Crystal record: RbInO2 (R-3m)

The starting structure is a calculated one, made by putting other elements into a structure from the Materials Project or the Crystallography Open Database and relaxing it with the learned potential PET-OMat.

Structure relaxed by r2SCAN in the program VASP. Also run on that structure: G0W0@PBEsol (VASP).

Computing times, on virtual CPUs of a shared AMD EPYC server
Method | k-points | One run
r2SCAN (VASP) | 10×10×10 | 3.9 min on 1 CPU
r2SCAN+rVV10 (VASP) | 10×10×10 | 4.6 min on 1 CPU
mTASK (VASP) | 10×10×10 | 17 min on 1 CPU
M06-HF (VASP) | 6×6×6 | 14 min on 16 CPUs
HSE06 (VASP) | 6×6×6 | 4.4 min on 16 CPUs
G0W0@PBEsol (VASP) | 5×5×5 | 9.3 min on 12 CPUs
evGW0@PBEsol (VASP) | 4×4×4 | 8.4 min on 16 CPUs
One run is the wall time to compute the 4-atom cell from scratch, at fixed geometry with those k-points, plus any analysis of its bands, orbitals and charges, which differs between methods.

The G0W0@PBEsol gap is rough, as its basis and k-mesh aren't fully converged. For the thermal conductivity, force constants were fitted to randomly displaced supercells, with k-meshes of their own, for the phonons' Boltzmann equation with three-phonon, four-phonon and isotope scattering. The crystal is perfect, ordered and at its 0 K volume, and conduction and scattering by electrons are left out. With r2SCAN or PBEsol, half of about 90 measured crystals came within a fifth and nine in ten within a factor of 2, not counting the softest and most anharmonic, for which no value is given. Where no program gave Born charges under r2SCAN, PBEsol's were used, which in eleven tests changed a value by up to 4%. A learned potential lacks long-range dipole forces, and is typically 10 to 25% from DFT.

The crystal is trigonal (R-3m). Its primitive cell in POSCAR format:
RbInO2
1.0
-3.3526 0 0
1.6763 -2.9035 0
1.6763 0.9678 6.4071
O Rb In
2 1 1
Direct
0.4502 0.2251 0.6753
0.5498 0.7749 0.3247
0 0 0
0 0.5 0.5

At 0 K, r2SCAN finds no imaginary vibration at the zone centre.

Method | Band gap (eV) | Formation energy (eV/atom) | Volume per atom (Å³) | Mean lattice thermal conductivity at 300 K (W/(m K))
r2SCAN | 2.74 | −1.767 | 15.59 | 8.40
G0W0@PBEsol | 3.44 | n/a | n/a | n/a

In r2SCAN the gap is indirect; the valence edge is mainly O p. The self-consistent evGW0@PBEsol in the program VASP gives a band gap of 3.72 eV. M06-HF typically makes a semiconductor's gap 4.5 eV too wide. The hybrid M06-HF in the program VASP disagrees on the band gap, giving 10.59 eV.